Relaxed structures: TiC

In TiC, every Ti atom was replaced by Zr, Nb, Hf or Ta. Each began in the structure of TiC, and the atoms and the lattice relaxed within its symmetry.

NbC (Fm-3m), relaxed in WC (SIESTA):
{"group": "Fm-3m", "cell": {"a": 4.469}, "sites": [["C", "4b", 0, 0, 0.5], ["Nb", "4a", 0, 0, 0]]}

HfC (Fm-3m), held on the lattice of TiC, relaxed in PBE (VASP):
{"group": "Fm-3m", "cell": {"a": 4.334}, "sites": [["C", "4b", 0, 0, 0.5], ["Hf", "4a", 0, 0, 0]]}

HfC (Fm-3m), held on the lattice of TiC, relaxed in WC (SIESTA):
{"group": "Fm-3m", "cell": {"a": 4.307}, "sites": [["C", "4b", 0, 0, 0.5], ["Hf", "4a", 0, 0, 0]]}
